Relaxed structures: ZnRhF6

In ZnRhF6, every Zn atom was replaced by Ni or Sr. Each began in the structure of ZnRhF6, and the atoms and the lattice relaxed within its symmetry.

ZnRhF6 (R-3), spin-polarized, relaxed in HSE06:
{"group": "R-3", "cell": {"a": 5.14, "c": 13.628}, "sites": [["F", "18f", 0.0146, 0.3865, 0.2479], ["Rh", "3b", 0, 0, 0.5], ["Zn", "3a", 0, 0, 0]]}

SrRhF6 (R-3), spin-polarized, relaxed in PBEsol (doubtful: two programs disagree under PBEsol):
{"group": "R-3", "cell": {"a": 5.567, "c": 14.94}, "sites": [["F", "18f", 0.0123, 0.2853, 0.5744], ["Rh", "3b", 0, 0, 0.5], ["Sr", "3a", 0, 0, 0]]}

SrRhF6 (R-3), spin-polarized, relaxed in r2SCAN+rVV10:
{"group": "R-3", "cell": {"a": 5.209, "c": 14.993}, "sites": [["F", "18f", 0.0172, 0.3958, 0.0912], ["Rh", "3b", 0, 0, 0.5], ["Sr", "3a", 0, 0, 0]]}

NiRhF6 (R-3), held on the lattice of ZnRhF6, spin-polarized, relaxed in r2SCAN:
{"group": "R-3", "cell": {"a": 4.979, "c": 13.663}, "sites": [["F", "18f", 0.0069, 0.6388, 0.25], ["Ni", "3a", 0, 0, 0], ["Rh", "3b", 0, 0, 0.5]]}

NiRhF6 (R-3), held on the lattice of ZnRhF6, spin-polarized, relaxed in PBEsol:
{"group": "R-3", "cell": {"a": 5.012, "c": 13.586}, "sites": [["F", "18f", 0.0039, 0.6307, 0.2504], ["Ni", "3a", 0, 0, 0], ["Rh", "3b", 0, 0, 0.5]]}

NiRhF6 (R-3), held on the lattice of ZnRhF6, spin-polarized, relaxed in r2SCAN+rVV10:
{"group": "R-3", "cell": {"a": 4.89, "c": 13.66}, "sites": [["F", "18f", 0.0067, 0.6494, 0.2501], ["Ni", "3a", 0, 0, 0], ["Rh", "3b", 0, 0, 0.5]]}

NiRhF6 (R-3), held on the lattice of ZnRhF6, spin-polarized, relaxed in HSE06:
{"group": "R-3", "cell": {"a": 5.14, "c": 13.626}, "sites": [["F", "18f", 0.0119, 0.621, 0.2485], ["Ni", "3a", 0, 0, 0], ["Rh", "3b", 0, 0, 0.5]]}
